Relaxed structures: Co4NiCu3

Biaxial strain was applied to Co4NiCu3 in the (10-10) plane. Positive strain is tensile. Indices refer to the conventional cell of the ordered crystal (R-3m). On the cubic axes of the simpler crystal in which Ni and Cu aren't told apart, (10-10) is of the type {211}. The atoms and the rest of the lattice relaxed, so that the only stress is the imposed one.

Co4NiCu3 (R-3m), -0.5% biaxial strain in the (10-10) plane, spin-polarized, relaxed in PBEsol (VASP):
{"group": "C2/m", "cell": {"a": 8.557, "b": 4.926, "c": 4.931, "beta": 124.8}, "sites": [["Co", "2b", 0, 0.5, 0], ["Co", "2d", 0, 0.5, 0.5], ["Co", "4f", 0.25, 0.25, 0.5], ["Cu", "2c", 0, 0, 0.5], ["Cu", "4e", 0.25, 0.25, 0], ["Ni", "2a", 0, 0, 0]]}

Co4NiCu3 (R-3m), +0.5% biaxial strain in the (10-10) plane, spin-polarized, relaxed in PBEsol (VASP):
{"group": "C2/m", "cell": {"a": 8.539, "b": 4.976, "c": 4.973, "beta": 125.19}, "sites": [["Co", "2b", 0, 0.5, 0], ["Co", "2d", 0, 0.5, 0.5], ["Co", "4e", 0.25, 0.25, 0], ["Cu", "2c", 0, 0, 0.5], ["Cu", "4f", 0.25, 0.25, 0.5], ["Ni", "2a", 0, 0, 0]]}

Co4NiCu3 (R-3m), +1% biaxial strain in the (10-10) plane, spin-polarized, relaxed in PBEsol (VASP):
{"group": "C2/m", "cell": {"a": 8.503, "b": 5.0, "c": 4.995, "beta": 125.14}, "sites": [["Co", "2b", 0, 0.5, 0], ["Co", "2d", 0, 0.5, 0.5], ["Co", "4e", 0.25, 0.25, 0], ["Cu", "2c", 0, 0, 0.5], ["Cu", "4f", 0.25, 0.25, 0.5], ["Ni", "2a", 0, 0, 0]]}

Co4NiCu3 (R-3m), +1% biaxial strain in the (10-10) plane, other dimensions held, spin-polarized, relaxed in PBEsol (VASP):
{"group": "C2/m", "cell": {"a": 8.575, "b": 5.0, "c": 4.985, "beta": 124.98}, "sites": [["Co", "2b", 0, 0.5, 0], ["Co", "2d", 0, 0.5, 0.5], ["Co", "4e", 0.25, 0.25, 0], ["Cu", "2c", 0, 0, 0.5], ["Cu", "4f", 0.25, 0.25, 0.5], ["Ni", "2a", 0, 0, 0]]}
